Relaxed structures: Pd2Ni6GeSi7

A uniaxial stress strained Pd2Ni6GeSi7 along [010]. Positive strain is tensile. Indices refer to the conventional cell of the ordered crystal (Pm). The atoms and the rest of the lattice relaxed, so that the only stress is the imposed one.

Pd2Ni6GeSi7 (Pm), -0.75% uniaxial strain along [010], relaxed in PBEsol (VASP):
{"group": "Pm", "cell": {"a": 7.762, "b": 3.359, "c": 7.806, "beta": 94.87}, "sites": [["Ge", "1a", 0.8819, 0, 0.8122], ["Ni", "1a", 0.1011, 0, 0.4055], ["Ni", "1a", 0.4103, 0, 0.5999], ["Ni", "1a", 0.5958, 0, 0.9055], ["Ni", "1a", 0.9122, 0, 0.1066], ["Ni", "1b", 0.0965, 0.5, 0.9066], ["Ni", "1b", 0.5879, 0.5, 0.404], ["Pd", "1b", 0.4048, 0.5, 0.0914], ["Pd", "1b", 0.9032, 0.5, 0.5811], ["Si", "1a", 0.2967, 0, 0.8691], ["Si", "1a", 0.3787, 0, 0.3121], ["Si", "1a", 0.7935, 0, 0.3684], ["Si", "1b", 0.1122, 0.5, 0.2041], ["Si", "1b", 0.2088, 0.5, 0.6162], ["Si", "1b", 0.607, 0.5, 0.7009], ["Si", "1b", 0.7095, 0.5, 0.1164]]}

Pd2Ni6GeSi7 (Pm), -1.5% uniaxial strain along [010], relaxed in PBEsol (VASP):
{"group": "Pm", "cell": {"a": 7.79, "b": 3.334, "c": 7.833, "beta": 94.76}, "sites": [["Ge", "1a", 0.8813, 0, 0.813], ["Ni", "1a", 0.1009, 0, 0.4055], ["Ni", "1a", 0.4102, 0, 0.5997], ["Ni", "1a", 0.5955, 0, 0.9052], ["Ni", "1a", 0.9123, 0, 0.1065], ["Ni", "1b", 0.0968, 0.5, 0.9069], ["Ni", "1b", 0.5882, 0.5, 0.4041], ["Pd", "1b", 0.4049, 0.5, 0.0916], ["Pd", "1b", 0.9031, 0.5, 0.5811], ["Si", "1a", 0.2974, 0, 0.8686], ["Si", "1a", 0.378, 0, 0.313], ["Si", "1a", 0.7943, 0, 0.3678], ["Si", "1b", 0.113, 0.5, 0.2034], ["Si", "1b", 0.2077, 0.5, 0.6168], ["Si", "1b", 0.6077, 0.5, 0.7001], ["Si", "1b", 0.7086, 0.5, 0.1167]]}

Pd2Ni6GeSi7 (Pm), -2.25% uniaxial strain along [010], relaxed in PBEsol (VASP):
{"group": "Pm", "cell": {"a": 7.82, "b": 3.308, "c": 7.864, "beta": 94.59}, "sites": [["Ge", "1a", 0.8808, 0, 0.8139], ["Ni", "1a", 0.1007, 0, 0.4054], ["Ni", "1a", 0.4101, 0, 0.5996], ["Ni", "1a", 0.5952, 0, 0.9047], ["Ni", "1a", 0.9125, 0, 0.1063], ["Ni", "1b", 0.0972, 0.5, 0.9073], ["Ni", "1b", 0.5883, 0.5, 0.4041], ["Pd", "1b", 0.405, 0.5, 0.0919], ["Pd", "1b", 0.9028, 0.5, 0.5811], ["Si", "1a", 0.2983, 0, 0.8683], ["Si", "1a", 0.3775, 0, 0.3139], ["Si", "1a", 0.7952, 0, 0.3673], ["Si", "1b", 0.1139, 0.5, 0.203], ["Si", "1b", 0.2065, 0.5, 0.6173], ["Si", "1b", 0.6084, 0.5, 0.6992], ["Si", "1b", 0.7077, 0.5, 0.1167]]}

Pd2Ni6GeSi7 (Pm), -2.25% uniaxial strain along [010], other dimensions held, relaxed in PBEsol (VASP):
{"group": "Pm", "cell": {"a": 7.741, "b": 3.308, "c": 7.783, "beta": 94.91}, "sites": [["Ge", "1a", 0.8806, 0, 0.8128], ["Ni", "1a", 0.1008, 0, 0.4063], ["Ni", "1a", 0.4111, 0, 0.5998], ["Ni", "1a", 0.5957, 0, 0.9061], ["Ni", "1a", 0.9133, 0, 0.1063], ["Ni", "1b", 0.096, 0.5, 0.9068], ["Ni", "1b", 0.5874, 0.5, 0.4041], ["Pd", "1b", 0.4048, 0.5, 0.091], ["Pd", "1b", 0.903, 0.5, 0.5807], ["Si", "1a", 0.2969, 0, 0.868], ["Si", "1a", 0.3775, 0, 0.3128], ["Si", "1a", 0.7937, 0, 0.3671], ["Si", "1b", 0.1136, 0.5, 0.204], ["Si", "1b", 0.2082, 0.5, 0.6169], ["Si", "1b", 0.6084, 0.5, 0.7007], ["Si", "1b", 0.7091, 0.5, 0.1167]]}
